HfPdTe4 (P2/m)

The starting structure is that of PdTe2 (P-3m1), with half of the Pd replaced by Hf in one ordered arrangement.

rev-vdW-DF2: plane-wave DFT (VASP), gave the structure
r2SCAN: meta-GGA DFT (VASP), at the rev-vdW-DF2 geometry

Computing times, on virtual CPUs of a shared server
Method | k-points | One run
rev-vdW-DF2 (VASP) | 6×9×5 | 3.1 min on 1 CPU
r2SCAN (VASP) | 6×9×5 | 3 min on 2 CPUs
One run is the wall time to compute the 6-atom cell from scratch, at fixed geometry with those k-points, plus any analysis of its bands, orbitals and charges, which differs between methods.

A machine-learned potential finds that this structure, once disturbed, distorts and gains at least 38 meV per atom. The density of states is a broadened average over interpolated bands, and can be 20% or more from the value at the Fermi level itself.

data_HfPdTe4
_symmetry_space_group_name_H-M 'P2/m'
_symmetry_Int_Tables_number 10
_cell_length_a 6.17
_cell_length_b 4.023
_cell_length_c 6.711
_cell_angle_alpha 90
_cell_angle_beta 91.07
_cell_angle_gamma 90
loop_
_atom_site_label
_atom_site_fract_x
_atom_site_fract_y
_atom_site_fract_z
Pd1 0 0.5 0.5
Te1 0.2854 0.5 0.1683
Te2 0.2505 0 0.6487
Hf1 0 0 0

Formation energy (eV/atom): rev-vdW-DF2 gives −0.469
Volume per atom (Å³): rev-vdW-DF2 gives 27.76
Density of states at E_F (states/eV per atom): rev-vdW-DF2 gives 0.50, r2SCAN gives 0.41

It has no band gap in rev-vdW-DF2.